Relaxed structures: Ca4Cu3AuGa2

Biaxial strain was applied to Ca4Cu3AuGa2 in the (001) plane. Positive strain is tensile. Indices refer to the conventional cell of the ordered crystal (Cm). The atoms and the rest of the lattice relaxed, so that the only stress is the imposed one.

Ca4Cu3AuGa2 (Cm), relaxed in BEEF-vdW (VASP):
{"group": "Cm", "cell": {"a": 7.167, "b": 8.981, "c": 7.181, "beta": 105.0}, "sites": [["Au", "2a", 0.3579, 0.5, 0.1404], ["Ca", "4b", 0.0033, 0.1974, 0.5031], ["Ca", "4b", 0.4963, 0.1997, 0.9975], ["Cu", "2a", 0.122, 0.5, 0.3785], ["Cu", "2a", 0.1378, 0, 0.8643], ["Cu", "2a", 0.373, 0, 0.6264], ["Ga", "2a", 0.2534, 0.5, 0.7433], ["Ga", "2a", 0.2567, 0, 0.2459]]}

Ca4Cu3AuGa2 (Cm), relaxed in r2SCAN+SOC (our DFT code):
{"group": "Cm", "cell": {"a": 6.93, "b": 8.98, "c": 6.946, "beta": 102.92}, "sites": [["Au", "2a", 0.3652, 0.5, 0.1353], ["Ca", "4b", 0.003, 0.1935, 0.5013], ["Ca", "4b", 0.4979, 0.1949, 0.998], ["Cu", "2a", 0.1193, 0.5, 0.3797], ["Cu", "2a", 0.1296, 0, 0.87], ["Cu", "2a", 0.3766, 0, 0.6242], ["Ga", "2a", 0.2511, 0.5, 0.7436], ["Ga", "2a", 0.2565, 0, 0.2486]]}

Ca4Cu3AuGa2 (Cm), relaxed in MS0 (VASP):
{"group": "Cm", "cell": {"a": 6.93, "b": 9.087, "c": 6.941, "beta": 103.42}, "sites": [["Au", "2a", 0.3675, 0.5, 0.1345], ["Ca", "4b", 0.0048, 0.1937, 0.5023], ["Ca", "4b", 0.497, 0.1943, 0.9983], ["Cu", "2a", 0.1195, 0.5, 0.379], ["Cu", "2a", 0.1266, 0, 0.868], ["Cu", "2a", 0.3773, 0, 0.6248], ["Ga", "2a", 0.2506, 0.5, 0.7452], ["Ga", "2a", 0.2549, 0, 0.2475]]}

Ca4Cu3AuGa2 (Cm), relaxed in HSE06 (our DFT code):
{"group": "Cm", "cell": {"a": 7.058, "b": 9.017, "c": 7.074, "beta": 103.82}, "sites": [["Au", "2a", 0.1353, 0, 0.8654], ["Ca", "4b", 0.0018, 0.304, 0.0012], ["Ca", "4b", 0.4978, 0.3054, 0.4992], ["Cu", "2a", 0.123, 0.5, 0.3769], ["Cu", "2a", 0.3707, 0.5, 0.1288], ["Cu", "2a", 0.3787, 0, 0.6213], ["Ga", "2a", 0.2446, 0.5, 0.7516], ["Ga", "2a", 0.2486, 0, 0.2553]]}

Ca4Cu3AuGa2 (Cm), -1% biaxial strain in the (001) plane, relaxed in r2SCAN (our DFT code):
{"group": "Cm", "cell": {"a": 6.875, "b": 8.879, "c": 6.984, "beta": 102.66}, "sites": [["Au", "2a", 0.1351, 0, 0.8636], ["Ca", "4b", 0.0028, 0.3041, 0.0029], ["Ca", "4b", 0.4967, 0.3053, 0.4981], ["Cu", "2a", 0.1239, 0.5, 0.3743], ["Cu", "2a", 0.37, 0.5, 0.1321], ["Cu", "2a", 0.3807, 0, 0.6198], ["Ga", "2a", 0.2424, 0.5, 0.7512], ["Ga", "2a", 0.249, 0, 0.257]]}

Ca4Cu3AuGa2 (Cm), -1% biaxial strain in the (001) plane, relaxed in PBEsol (our DFT code):
{"group": "Cm", "cell": {"a": 6.82, "b": 8.804, "c": 6.93, "beta": 102.68}, "sites": [["Au", "2a", 0.365, 0.5, 0.1359], ["Ca", "4b", 0.0032, 0.1954, 0.5021], ["Ca", "4b", 0.497, 0.1963, 0.9971], ["Cu", "2a", 0.1207, 0.5, 0.3795], ["Cu", "2a", 0.1309, 0, 0.8672], ["Cu", "2a", 0.3744, 0, 0.627], ["Ga", "2a", 0.2509, 0.5, 0.7432], ["Ga", "2a", 0.2576, 0, 0.2489]]}

Ca4Cu3AuGa2 (Cm), -1% biaxial strain in the (001) plane, relaxed in BEEF-vdW (VASP):
{"group": "Cm", "cell": {"a": 7.095, "b": 8.89, "c": 7.198, "beta": 104.3}, "sites": [["Au", "2a", 0.1409, 0, 0.8594], ["Ca", "4b", 0.0034, 0.3002, 0.003], ["Ca", "4b", 0.4968, 0.3024, 0.497], ["Cu", "2a", 0.127, 0.5, 0.3725], ["Cu", "2a", 0.3635, 0.5, 0.1365], ["Cu", "2a", 0.3779, 0, 0.6211], ["Ga", "2a", 0.2428, 0.5, 0.7539], ["Ga", "2a", 0.2474, 0, 0.2567]]}

Ca4Cu3AuGa2 (Cm), -1% biaxial strain in the (001) plane, relaxed in r2SCAN+SOC (our DFT code):
{"group": "Cm", "cell": {"a": 6.861, "b": 8.889, "c": 6.969, "beta": 102.51}, "sites": [["Au", "2a", 0.1347, 0, 0.8644], ["Ca", "4b", 0.0021, 0.3043, 0.0024], ["Ca", "4b", 0.4972, 0.3057, 0.4988], ["Cu", "2a", 0.1241, 0.5, 0.3745], ["Cu", "2a", 0.3702, 0.5, 0.1314], ["Cu", "2a", 0.3803, 0, 0.6199], ["Ga", "2a", 0.2431, 0.5, 0.7511], ["Ga", "2a", 0.249, 0, 0.2563]]}

Ca4Cu3AuGa2 (Cm), -1% biaxial strain in the (001) plane, relaxed in HSE06 (our DFT code):
{"group": "Cm", "cell": {"a": 6.986, "b": 8.929, "c": 7.088, "beta": 103.26}, "sites": [["Au", "2a", 0.1349, 0, 0.8651], ["Ca", "4b", 0.0017, 0.3034, 0.0016], ["Ca", "4b", 0.498, 0.3047, 0.4992], ["Cu", "2a", 0.1237, 0.5, 0.3755], ["Cu", "2a", 0.3706, 0.5, 0.1303], ["Cu", "2a", 0.3786, 0, 0.621], ["Ga", "2a", 0.2442, 0.5, 0.7513], ["Ga", "2a", 0.2488, 0, 0.2552]]}

Ca4Cu3AuGa2 (Cm), +1% biaxial strain in the (001) plane, relaxed in r2SCAN (our DFT code):
{"group": "Cm", "cell": {"a": 7.014, "b": 9.059, "c": 6.936, "beta": 103.42}, "sites": [["Au", "2a", 0.3645, 0.5, 0.1358], ["Ca", "4b", 0.0039, 0.1932, 0.5022], ["Ca", "4b", 0.497, 0.1943, 0.9978], ["Cu", "2a", 0.1184, 0.5, 0.3793], ["Cu", "2a", 0.1297, 0, 0.8707], ["Cu", "2a", 0.3775, 0, 0.6232], ["Ga", "2a", 0.2511, 0.5, 0.7425], ["Ga", "2a", 0.257, 0, 0.2484]]}

Ca4Cu3AuGa2 (Cm), +1% biaxial strain in the (001) plane, relaxed in PBEsol (our DFT code):
{"group": "Cm", "cell": {"a": 6.958, "b": 8.982, "c": 6.877, "beta": 103.42}, "sites": [["Au", "2a", 0.135, 0, 0.8643], ["Ca", "4b", 0.0029, 0.305, 0.0021], ["Ca", "4b", 0.4965, 0.3057, 0.4976], ["Cu", "2a", 0.1246, 0.5, 0.3746], ["Cu", "2a", 0.369, 0.5, 0.131], ["Cu", "2a", 0.3805, 0, 0.6219], ["Ga", "2a", 0.2431, 0.5, 0.7515], ["Ga", "2a", 0.2489, 0, 0.2573]]}

Ca4Cu3AuGa2 (Cm), +1% biaxial strain in the (001) plane, relaxed in BEEF-vdW (VASP):
{"group": "Cm", "cell": {"a": 7.241, "b": 9.07, "c": 7.171, "beta": 105.82}, "sites": [["Au", "2a", 0.1438, 0, 0.8598], ["Ca", "4b", 0.0039, 0.3002, 0.0021], ["Ca", "4b", 0.4968, 0.3026, 0.4968], ["Cu", "2a", 0.1274, 0.5, 0.3744], ["Cu", "2a", 0.3605, 0.5, 0.1351], ["Cu", "2a", 0.3777, 0, 0.622], ["Ga", "2a", 0.2435, 0.5, 0.7542], ["Ga", "2a", 0.2457, 0, 0.2566]]}

Ca4Cu3AuGa2 (Cm), +1% biaxial strain in the (001) plane, relaxed in r2SCAN+SOC (our DFT code):
{"group": "Cm", "cell": {"a": 6.999, "b": 9.069, "c": 6.924, "beta": 103.29}, "sites": [["Au", "2a", 0.3649, 0.5, 0.135], ["Ca", "4b", 0.0033, 0.1927, 0.5015], ["Ca", "4b", 0.4977, 0.1941, 0.9983], ["Cu", "2a", 0.119, 0.5, 0.3793], ["Cu", "2a", 0.1293, 0, 0.8713], ["Cu", "2a", 0.3774, 0, 0.6229], ["Ga", "2a", 0.2512, 0.5, 0.7434], ["Ga", "2a", 0.2562, 0, 0.2484]]}

Ca4Cu3AuGa2 (Cm), +1% biaxial strain in the (001) plane, relaxed in HSE06 (our DFT code):
{"group": "Cm", "cell": {"a": 7.128, "b": 9.109, "c": 7.065, "beta": 104.37}, "sites": [["Au", "2a", 0.1359, 0, 0.8658], ["Ca", "4b", 0.0021, 0.3047, 0.0009], ["Ca", "4b", 0.4975, 0.3061, 0.499], ["Cu", "2a", 0.1224, 0.5, 0.3782], ["Cu", "2a", 0.3709, 0.5, 0.1273], ["Cu", "2a", 0.3784, 0, 0.6216], ["Ga", "2a", 0.2447, 0.5, 0.7517], ["Ga", "2a", 0.2485, 0, 0.2555]]}

Ca4Cu3AuGa2 (Cm), +2% biaxial strain in the (001) plane, relaxed in r2SCAN (our DFT code):
{"group": "Cm", "cell": {"a": 7.084, "b": 9.148, "c": 6.918, "beta": 103.82}, "sites": [["Au", "2a", 0.1361, 0, 0.8643], ["Ca", "4b", 0.0034, 0.3065, 0.002], ["Ca", "4b", 0.4956, 0.3076, 0.4975], ["Cu", "2a", 0.1212, 0.5, 0.3782], ["Cu", "2a", 0.371, 0.5, 0.1278], ["Cu", "2a", 0.3819, 0, 0.6212], ["Ga", "2a", 0.2433, 0.5, 0.752], ["Ga", "2a", 0.2486, 0, 0.2575]]}

Ca4Cu3AuGa2 (Cm), +2% biaxial strain in the (001) plane, relaxed in PBEsol (our DFT code):
{"group": "Cm", "cell": {"a": 7.027, "b": 9.071, "c": 6.855, "beta": 103.88}, "sites": [["Au", "2a", 0.1354, 0, 0.8642], ["Ca", "4b", 0.003, 0.3055, 0.0018], ["Ca", "4b", 0.4963, 0.3063, 0.4974], ["Cu", "2a", 0.124, 0.5, 0.3753], ["Cu", "2a", 0.3688, 0.5, 0.1304], ["Cu", "2a", 0.381, 0, 0.6225], ["Ga", "2a", 0.2435, 0.5, 0.7519], ["Ga", "2a", 0.2487, 0, 0.2575]]}

Ca4Cu3AuGa2 (Cm), +2% biaxial strain in the (001) plane, relaxed in BEEF-vdW (VASP):
{"group": "Cm", "cell": {"a": 7.315, "b": 9.16, "c": 7.168, "beta": 106.84}, "sites": [["Au", "2a", 0.3544, 0.5, 0.1406], ["Ca", "4b", 0.0031, 0.1976, 0.5034], ["Ca", "4b", 0.4958, 0.2002, 0.9983], ["Cu", "2a", 0.1225, 0.5, 0.377], ["Cu", "2a", 0.1412, 0, 0.8647], ["Cu", "2a", 0.3725, 0, 0.6254], ["Ga", "2a", 0.2552, 0.5, 0.7434], ["Ga", "2a", 0.2562, 0, 0.2457]]}

Ca4Cu3AuGa2 (Cm), +2% biaxial strain in the (001) plane, relaxed in r2SCAN+SOC (our DFT code):
{"group": "Cm", "cell": {"a": 7.068, "b": 9.158, "c": 6.907, "beta": 103.73}, "sites": [["Au", "2a", 0.1356, 0, 0.865], ["Ca", "4b", 0.0026, 0.3067, 0.0015], ["Ca", "4b", 0.4963, 0.3081, 0.4983], ["Cu", "2a", 0.1213, 0.5, 0.3784], ["Cu", "2a", 0.3712, 0.5, 0.1274], ["Cu", "2a", 0.3813, 0, 0.6211], ["Ga", "2a", 0.2441, 0.5, 0.7519], ["Ga", "2a", 0.2486, 0, 0.2567]]}

Ca4Cu3AuGa2 (Cm), +2% biaxial strain in the (001) plane, relaxed in HSE06 (our DFT code):
{"group": "Cm", "cell": {"a": 7.199, "b": 9.2, "c": 7.06, "beta": 105.01}, "sites": [["Au", "2a", 0.1368, 0, 0.8659], ["Ca", "4b", 0.0026, 0.3053, 0.0008], ["Ca", "4b", 0.497, 0.3068, 0.4988], ["Cu", "2a", 0.121, 0.5, 0.3797], ["Cu", "2a", 0.3717, 0.5, 0.1258], ["Cu", "2a", 0.378, 0, 0.6219], ["Ga", "2a", 0.245, 0.5, 0.7519], ["Ga", "2a", 0.2482, 0, 0.2556]]}

Ca4Cu3AuGa2 (Cm), +2% biaxial strain in the (001) plane, other dimensions held, relaxed in r2SCAN (our DFT code):
{"group": "Cm", "cell": {"a": 7.084, "b": 9.148, "c": 6.966, "beta": 103.31}, "sites": [["Au", "2a", 0.3645, 0.5, 0.1354], ["Ca", "4b", 0.0042, 0.1919, 0.5022], ["Ca", "4b", 0.4968, 0.1932, 0.998], ["Cu", "2a", 0.1179, 0.5, 0.3795], ["Cu", "2a", 0.128, 0, 0.8727], ["Cu", "2a", 0.3795, 0, 0.6213], ["Ga", "2a", 0.2511, 0.5, 0.7426], ["Ga", "2a", 0.2569, 0, 0.2483]]}

Ca4Cu3AuGa2 (Cm), +2% biaxial strain in the (001) plane, other dimensions held, relaxed in PBEsol (our DFT code):
{"group": "Cm", "cell": {"a": 7.026, "b": 9.071, "c": 6.91, "beta": 103.3}, "sites": [["Au", "2a", 0.1348, 0, 0.8647], ["Ca", "4b", 0.0028, 0.306, 0.0018], ["Ca", "4b", 0.4965, 0.3069, 0.4978], ["Cu", "2a", 0.1234, 0.5, 0.3758], ["Cu", "2a", 0.3697, 0.5, 0.1299], ["Cu", "2a", 0.3812, 0, 0.6216], ["Ga", "2a", 0.2433, 0.5, 0.7516], ["Ga", "2a", 0.249, 0, 0.2573]]}

Ca4Cu3AuGa2 (Cm), +2% biaxial strain in the (001) plane, other dimensions held, relaxed in BEEF-vdW (VASP):
{"group": "Cm", "cell": {"a": 7.311, "b": 9.16, "c": 7.189, "beta": 105.23}, "sites": [["Au", "2a", 0.3556, 0.5, 0.1396], ["Ca", "4b", 0.0029, 0.1963, 0.5028], ["Ca", "4b", 0.4966, 0.1991, 0.9981], ["Cu", "2a", 0.1209, 0.5, 0.3794], ["Cu", "2a", 0.1405, 0, 0.8657], ["Cu", "2a", 0.373, 0, 0.6242], ["Ga", "2a", 0.2546, 0.5, 0.7437], ["Ga", "2a", 0.2564, 0, 0.2456]]}

Ca4Cu3AuGa2 (Cm), +2% biaxial strain in the (001) plane, other dimensions held, relaxed in r2SCAN+SOC (our DFT code):
{"group": "Cm", "cell": {"a": 7.068, "b": 9.158, "c": 6.952, "beta": 103.15}, "sites": [["Au", "2a", 0.135, 0, 0.8654], ["Ca", "4b", 0.0023, 0.307, 0.0015], ["Ca", "4b", 0.4965, 0.3085, 0.4986], ["Cu", "2a", 0.1208, 0.5, 0.3789], ["Cu", "2a", 0.3721, 0.5, 0.1269], ["Cu", "2a", 0.3816, 0, 0.6204], ["Ga", "2a", 0.244, 0.5, 0.7517], ["Ga", "2a", 0.2489, 0, 0.2565]]}

Ca4Cu3AuGa2 (Cm), +2% biaxial strain in the (001) plane, other dimensions held, relaxed in HSE06 (our DFT code):
{"group": "Cm", "cell": {"a": 7.198, "b": 9.2, "c": 7.081, "beta": 104.02}, "sites": [["Au", "2a", 0.1355, 0, 0.8662], ["Ca", "4b", 0.002, 0.3059, 0.0007], ["Ca", "4b", 0.4974, 0.3073, 0.4992], ["Cu", "2a", 0.1203, 0.5, 0.3801], ["Cu", "2a", 0.3728, 0.5, 0.1253], ["Cu", "2a", 0.3792, 0, 0.6213], ["Ga", "2a", 0.245, 0.5, 0.7517], ["Ga", "2a", 0.2486, 0, 0.2555]]}
